Relaxed structures: BaHfTe3

Films of BaHfTe3 with (100) faces were cut to different thicknesses. Each has the bulk's composition, and bare surfaces. Indices refer to the conventional cell of the ordered crystal (Pnma). The in-plane lattice was held at the bulk's, and all atoms relaxed.

The (100) surface of BaHfTe3 (Pnma), 4.0 Å film, relaxed in PBEsol (GPAW):
10
Lattice="11.0399 0 0 0 7.4649 0 0 0 16.0176" pbc="T T F"
Te 5.909 6.066 6.662
Te 10.651 6.066 6.662
Te 2.76 3.89 7.251
Ba 2.76 7.391 7.349
Hf 0 3.732 8.009
Hf 5.52 3.732 8.009
Ba 8.28 0.074 8.668
Te 8.28 3.575 8.767
Te 0.389 1.398 9.356
Te 5.131 1.398 9.356

The (100) surface of BaHfTe3 (Pnma), 8.0 Å film, relaxed in PBEsol (GPAW):
20
Lattice="11.0399 0 0 0 7.4649 0 0 0 20.0341" pbc="T T F"
Te 0 6.295 6.524
Te 5.52 6.295 6.524
Te 2.76 3.362 7.814
Te 8.28 3.36 7.815
Hf 0 4.16 8.095
Hf 5.52 4.16 8.095
Ba 2.76 7.01 8.592
Ba 8.28 7.012 8.592
Te 0.001 1.568 9.508
Te 5.519 1.568 9.508
Te -0.001 5.301 10.526
Te 5.521 5.301 10.526
Ba 2.76 3.28 11.442
Ba 8.28 3.278 11.442
Hf 0 0.428 11.94
Hf 5.52 0.428 11.94
Te 2.76 7.093 12.219
Te 8.28 7.094 12.22
Te 0 2.562 13.51
Te 5.52 2.562 13.51

The (100) surface of BaHfTe3 (Pnma), 12.0 Å film, relaxed in PBEsol (GPAW):
30
Lattice="11.0399 0 0 0 7.4649 0 0 0 24.0506" pbc="T T F"
Te 5.831 6.006 6.553
Te 10.729 6.006 6.553
Te 2.76 3.719 7.613
Ba 2.76 7.155 7.568
Te 8.28 3 7.713
Hf 5.653 3.862 8.159
Hf 10.907 3.862 8.159
Ba 8.28 7.16 8.71
Te 0.391 1.302 9.521
Te 5.129 1.302 9.521
Te 5.995 5.026 10.601
Te 10.565 5.026 10.601
Ba 2.76 3.384 11.072
Hf 0 0 12.025
Hf 5.52 0 12.025
Te 8.28 0.697 12.032
Te 2.76 6.768 12.018
Ba 8.28 4.081 12.979
Te 0.475 2.438 13.45
Te 5.045 2.438 13.45
Te 5.911 6.163 14.53
Te 10.649 6.163 14.53
Ba 2.76 0.305 15.341
Hf 0.133 3.603 15.891
Hf 5.387 3.603 15.891
Te 2.76 4.465 16.337
Te 8.28 3.746 16.438
Ba 8.28 0.31 16.482
Te 0.311 1.459 17.497
Te 5.209 1.459 17.497

The (100) surface of BaHfTe3 (Pnma), 16.1 Å film, relaxed in PBEsol (GPAW):
40
Lattice="11.0399 0 0 0 7.4649 0 0 0 28.0671" pbc="T T F"
Te 5.823 6.072 6.515
Te 10.737 6.072 6.515
Ba 2.76 7.189 7.595
Te 2.76 3.771 7.654
Te 8.28 3.089 7.833
Hf 5.639 3.977 8.181
Hf 10.921 3.977 8.181
Ba 8.28 7.186 8.673
Te 0.392 1.391 9.506
Te 5.128 1.391 9.506
Te 5.918 5.154 10.607
Te 10.642 5.154 10.607
Ba 2.76 3.405 11.131
Hf 0.016 0.212 12.011
Hf 5.504 0.212 12.011
Te 8.28 0.643 11.992
Te 2.76 6.787 11.998
Ba 8.28 3.987 12.822
Te 0.485 2.491 13.55
Te 5.035 2.491 13.55
Te 6.005 6.223 14.517
Te 10.555 6.223 14.517
Ba 2.76 0.255 15.246
Te 8.28 3.055 16.069
Hf 5.536 3.944 16.056
Hf 11.024 3.944 16.056
Te 2.76 4.376 16.075
Ba 8.28 7.137 16.937
Te 0.398 1.422 17.46
Te 5.122 1.422 17.46
Te 5.912 5.123 18.561
Te 10.648 5.123 18.561
Ba 2.76 3.453 19.394
Hf 0.119 0.244 19.886
Hf 5.401 0.244 19.886
Te 2.76 6.822 20.234
Te 8.28 0.039 20.413
Ba 8.28 3.457 20.473
Te 0.303 2.34 21.552
Te 5.217 2.34 21.552
